Relaxed structures: Cd3Hg3S5Se

In Cd3Hg3S5Se, one Hg atom in 9 (site 1 of 3) was replaced by Al, Ga or In. All runs used one cell of 36 atoms, in which the atoms and the lattice relaxed.

Al substituting for Hg (site 1 of 3) in Cd3Hg3S5Se (P1), 1 in 9, relaxed in r2SCAN:
36
Lattice="1.9293 -4.204 -8.1827 7.1707 -2.0994 8.1662 -9.1041 -6.3092 0.0158" pbc="T T T"
Hg -7.162 -10.488 -8.11
Hg -1.326 -6.271 -6.884
Cd -4.893 -8.388 -5.433
Se -3.345 -6.273 -5.134
Cd 0.94 -4.203 -3.958
S -6.744 -8.416 -3.692
S 2.362 -6.304 -3.73
Hg -2.381 -10.537 -2.713
Hg -2.42 -6.326 -2.633
S -0.923 -8.4 -2.496
S -0.874 -4.202 -2.104
Cd 3.335 -6.253 -1.37
Cd -5.77 -8.465 -1.338
S 4.698 -8.388 -1.006
S -4.397 -6.329 -1.019
S 4.798 -4.207 -1.019
Hg -0.005 -8.435 -0.123
Al 0.028 -4.207 -0.008
S 1.463 -10.493 0.322
S 1.305 -6.086 0.264
S 1.316 -2.337 0.297
Hg -3.26 -6.349 1.286
Hg 5.85 -4.193 1.329
S -1.682 -4.206 1.514
S -1.814 -8.404 1.699
S 7.255 -6.312 1.803
Cd 2.257 -6.276 2.665
Cd 2.277 -2.152 2.701
Se -5.302 -6.323 2.995
Se 3.849 -4.228 3.099
Cd -0.934 -4.202 4.009
Cd -0.973 -8.416 4.108
S 0.427 -6.308 4.423
Hg 4.776 -4.142 5.588
S -2.832 -8.409 5.845
Cd 1.41 -6.306 6.78

Al substituting for Hg (site 1 of 3) in Cd3Hg3S5Se (P1), 1 in 9, relaxed in PBEsol:
36
Lattice="1.9121 -4.1662 -8.1091 7.1159 -2.0789 8.0942 -9.0311 -6.2497 0.0123" pbc="T T T"
Hg -7.102 -10.402 -8.049
Hg -1.319 -6.216 -6.822
Cd -4.857 -8.312 -5.39
Se -3.318 -6.217 -5.086
Cd 0.936 -4.162 -3.934
S -6.693 -8.334 -3.664
S 2.339 -6.246 -3.697
Hg -2.359 -10.435 -2.683
Hg -2.393 -6.268 -2.61
S -0.915 -8.326 -2.461
S -0.878 -4.165 -2.11
Cd 3.314 -6.197 -1.362
Cd -5.719 -8.383 -1.335
S 4.666 -8.311 -0.998
S -4.357 -6.267 -1.014
S 4.76 -4.167 -1.009
Hg 0.002 -8.347 -0.106
Al 0.025 -4.167 -0.009
S 1.446 -10.398 0.316
S 1.305 -6.05 0.263
S 1.315 -2.292 0.294
Hg -3.236 -6.283 1.27
Hg 5.804 -4.157 1.314
S -1.69 -4.165 1.514
S -1.807 -8.325 1.68
S 7.197 -6.251 1.777
Cd 2.239 -6.217 2.646
Cd 2.26 -2.129 2.68
Se -5.255 -6.261 2.973
Se 3.821 -4.186 3.069
Cd -0.928 -4.164 3.982
Cd -0.969 -8.336 4.067
S 0.423 -6.251 4.385
Hg 4.744 -4.114 5.538
S -2.813 -8.329 5.788
Cd 1.4 -6.246 6.721

Ga substituting for Hg (site 1 of 3) in Cd3Hg3S5Se (P1), 1 in 9, relaxed in r2SCAN:
36
Lattice="1.9294 -4.2074 -8.1811 7.1793 -2.1003 8.1661 -9.113 -6.3139 0.0137" pbc="T T T"
Hg -7.166 -10.497 -8.112
Hg -1.333 -6.28 -6.882
Cd -4.9 -8.396 -5.435
Se -3.351 -6.281 -5.133
Cd 0.942 -4.206 -3.97
S -6.755 -8.422 -3.696
S 2.36 -6.309 -3.729
Hg -2.382 -10.542 -2.71
Hg -2.419 -6.331 -2.633
S -0.926 -8.408 -2.487
S -0.886 -4.204 -2.129
Cd 3.343 -6.261 -1.372
Cd -5.771 -8.467 -1.345
S 4.706 -8.395 -1.01
S -4.399 -6.333 -1.02
S 4.799 -4.209 -1.02
Hg 0.001 -8.439 -0.114
Ga 0.03 -4.208 -0.009
S 1.465 -10.502 0.32
S 1.32 -6.115 0.269
S 1.331 -2.312 0.3
Hg -3.265 -6.353 1.288
Hg 5.853 -4.196 1.328
S -1.704 -4.21 1.527
S -1.822 -8.412 1.698
S 7.257 -6.315 1.793
Cd 2.261 -6.284 2.672
Cd 2.282 -2.15 2.706
Se -5.308 -6.325 3
Se 3.849 -4.23 3.096
Cd -0.936 -4.205 4.017
Cd -0.975 -8.421 4.106
S 0.426 -6.314 4.424
Hg 4.785 -4.145 5.583
S -2.836 -8.413 5.842
Cd 1.417 -6.311 6.78

Ga substituting for Hg (site 1 of 3) in Cd3Hg3S5Se (P1), 1 in 9, relaxed in PBEsol:
36
Lattice="1.9119 -4.1687 -8.1084 7.122 -2.0809 8.0953 -9.0372 -6.2543 0.0112" pbc="T T T"
Hg -7.104 -10.41 -8.051
Hg -1.324 -6.225 -6.82
Cd -4.863 -8.319 -5.391
Se -3.322 -6.225 -5.085
Cd 0.936 -4.165 -3.947
S -6.701 -8.34 -3.667
S 2.338 -6.25 -3.696
Hg -2.36 -10.44 -2.68
Hg -2.392 -6.271 -2.61
S -0.918 -8.333 -2.452
S -0.888 -4.167 -2.132
Cd 3.32 -6.206 -1.363
Cd -5.72 -8.384 -1.339
S 4.673 -8.318 -1.001
S -4.357 -6.271 -1.013
S 4.76 -4.169 -1.01
Hg 0.008 -8.351 -0.098
Ga 0.028 -4.168 -0.01
S 1.448 -10.407 0.316
S 1.318 -6.078 0.268
S 1.329 -2.268 0.298
Hg -3.239 -6.286 1.273
Hg 5.803 -4.159 1.314
S -1.708 -4.17 1.527
S -1.813 -8.333 1.681
S 7.197 -6.254 1.768
Cd 2.243 -6.226 2.653
Cd 2.264 -2.126 2.685
Se -5.258 -6.263 2.978
Se 3.82 -4.189 3.066
Cd -0.93 -4.167 3.989
Cd -0.971 -8.341 4.067
S 0.423 -6.256 4.388
Hg 4.751 -4.119 5.533
S -2.817 -8.334 5.787
Cd 1.406 -6.252 6.724

In substituting for Hg (site 1 of 3) in Cd3Hg3S5Se (P1), 1 in 9, relaxed in r2SCAN:
36
Lattice="1.9376 -4.2266 -8.2129 7.2271 -2.1057 8.1999 -9.1679 -6.3369 0.0069" pbc="T T T"
Hg -1.386 -6.281 -6.903
Cd -4.944 -8.442 -5.466
Se -3.39 -6.331 -5.146
Cd 0.963 -4.223 -4.059
S -6.8 -8.454 -3.724
S 2.367 -6.335 -3.742
Hg -2.382 -10.572 -2.691
Hg -2.427 -6.382 -2.664
S -0.93 -8.448 -2.436
S -0.941 -4.219 -2.308
Cd -5.764 -8.473 -1.385
Cd 3.402 -6.313 -1.398
S 4.768 -8.442 -1.035
S -4.396 -6.344 -1.031
S 4.818 -4.226 -1.033
Hg 0.004 -8.498 -0.059
Hg 0.009 -12.614 0.014
In 0.027 -4.221 -0.011
S 1.494 -10.55 0.315
S 1.429 -6.273 0.295
S 1.436 -2.177 0.311
Hg -3.334 -6.4 1.313
Hg 5.875 -4.21 1.321
S -1.841 -4.225 1.65
S -1.853 -8.446 1.713
S 7.296 -6.332 1.749
Cd 2.29 -6.329 2.73
Cd 2.303 -2.124 2.744
Se -5.341 -6.334 3.056
Se 3.848 -4.234 3.071
Cd -0.975 -8.45 4.117
Cd -0.957 -4.221 4.09
S 0.425 -6.334 4.455
Hg 4.804 -4.142 5.544
S -2.856 -8.443 5.84
Cd 1.446 -6.334 6.805

In substituting for Hg (site 1 of 3) in Cd3Hg3S5Se (P1), 1 in 9, relaxed in PBEsol:
36
Lattice="1.92 -4.1867 -8.1403 7.1627 -2.0882 8.1289 -9.085 -6.2782 0.0073" pbc="T T T"
Hg -1.371 -6.23 -6.842
Cd -4.902 -8.364 -5.42
Se -3.358 -6.273 -5.099
Cd 0.957 -4.183 -4.032
S -6.741 -8.372 -3.691
S 2.344 -6.276 -3.709
Hg -2.36 -10.473 -2.664
Hg -2.4 -6.32 -2.64
S -0.923 -8.372 -2.403
S -0.939 -4.183 -2.305
Cd -5.71 -8.392 -1.375
Cd 3.375 -6.256 -1.387
S 4.73 -8.365 -1.024
S -4.352 -6.283 -1.02
S 4.776 -4.186 -1.023
Hg 0.012 -12.509 0.01
Hg 0.01 -8.41 -0.048
In 0.028 -4.183 -0.009
S 1.474 -10.455 0.313
S 1.426 -6.234 0.296
S 1.431 -2.138 0.309
Hg -3.299 -6.333 1.298
Hg 5.821 -4.175 1.308
S -1.839 -4.187 1.649
S -1.841 -8.369 1.698
S 7.228 -6.273 1.726
Cd 2.268 -6.271 2.711
Cd 2.282 -2.104 2.722
Se -5.288 -6.274 3.032
Se 3.816 -4.194 3.044
Cd -0.971 -8.371 4.081
Cd -0.95 -4.184 4.063
S 0.421 -6.278 4.421
Hg 4.767 -4.12 5.5
S -2.836 -8.366 5.788
Cd 1.431 -6.276 6.751
